Relaxed structures: Li2TaNbO6

In Li2TaNbO6, one Ta atom in 4 was replaced by Zr, Hf or W. All runs used one cell of 40 atoms, in which the atoms and the lattice relaxed.

Hf substituting for Ta in Li2TaNbO6 (R3), 1 in 4, spin-polarized, relaxed in PBEsol (VASP):
{"group": "R3", "cell": {"a": 10.297, "c": 13.862}, "sites": [["Hf", "3a", 0, 0, 0.4944], ["Li", "3a", 0, 0, 0.2824], ["Li", "3a", 0, 0, 0.7871], ["Li", "9b", 0.1658, 0.8325, 0.1176], ["Li", "9b", 0.1659, 0.3337, 0.6152], ["Nb", "3a", 0, 0, 0.0016], ["Nb", "9b", 0.1673, 0.3381, 0.3337], ["O", "9b", 0.004, 0.1891, 0.2354], ["O", "9b", 0.0054, 0.315, 0.7366], ["O", "9b", 0.0054, 0.6896, 0.2344], ["O", "9b", 0.0056, 0.8158, 0.7358], ["O", "9b", 0.0169, 0.8524, 0.3973], ["O", "9b", 0.0191, 0.161, 0.9023], ["O", "9b", 0.1718, 0.1471, 0.0686], ["O", "9b", 0.1794, 0.4869, 0.2359], ["Ta", "9b", 0.0001, 0.5001, 0.5006]]}
